Computed properties of SrCaZrRuO6 (Pmmm)

SrCaZrRuO6 was modelled from Sr2ZrRuO6 (P4/mmm; itself made from SrRuO3 by substitution) by replacing 50% of the Sr by Ba in an ordered pattern, then replacing Ba by Ca.

Method
We optimised the atoms and lattice with plane-wave PBEsol in VASP, keeping the symmetry. For comparison we relaxed it with the machine-learned potential SevenNet-0.

Computing times, on virtual CPUs of a shared server
Method | k-points | One run
PBEsol (VASP) | 5×5×8 | 2.3 min on 4 CPUs
r2SCAN (VASP) | 5×5×8 | 3.2 min on 6 CPUs
SevenNet-0 | n/a | under 1 s on 1 CPU
One run is the wall time to compute the 10-atom cell from scratch, at fixed geometry with those k-points, plus any analysis of its bands, orbitals and charges, which differs between methods.

A machine-learned potential finds that this structure, once disturbed, distorts and gains at least 65 meV per atom. The density of states is a broadened average over interpolated bands, and can be 20% or more from the value at the Fermi level itself. In a related crystal, the spin moment per atom and density of states at E_F still moved on a denser k-mesh. PBEsol often misses the gap of magnetic compounds like this one. The spins were started parallel, and another order may lie lower.

Structure
The crystal is orthorhombic (Pmmm). Its primitive cell in JSON:
{"lattice_angstrom": [[0.0, 5.6372, 0.0], [0.0, 0.0, 5.6883], [3.9731, 0.0, 0.0]], "species": ["O", "O", "O", "O", "O", "O", "Ca", "Sr", "Zr", "Ru"], "fractional": [[0.2419, 0.2469, 0.0], [0.0, 0.0, 0.5], [0.7581, 0.2469, 0.0], [0.7581, 0.7531, 0.0], [0.5, 0.5, 0.5], [0.2419, 0.7531, 0.0], [0.0, 0.5, 0.5], [0.5, 0.0, 0.5], [0.5, 0.5, 0.0], [0.0, 0.0, 0.0]]}

Properties
Property | Method and value
Formation energy (eV/atom) | PBEsol gives −2.577, SevenNet-0 gives −2.433
Spin moment per atom (μB) | PBEsol gives 0.05
Volume per atom (Å³) | PBEsol gives 12.74, SevenNet-0 gives 13.51
Density of states at E_F (states/eV per atom) | PBEsol gives 0.43

It has no band gap in PBEsol, and the states at the Fermi level are mainly Ru d and O p. r2SCAN in the program VASP disagrees on the density of states at E_F, giving 0.17 states/eV per atom.

Stability
At 0 K, SevenNet-0 finds it unstable, with imaginary vibration at the zone centre (down to 189i cm⁻¹).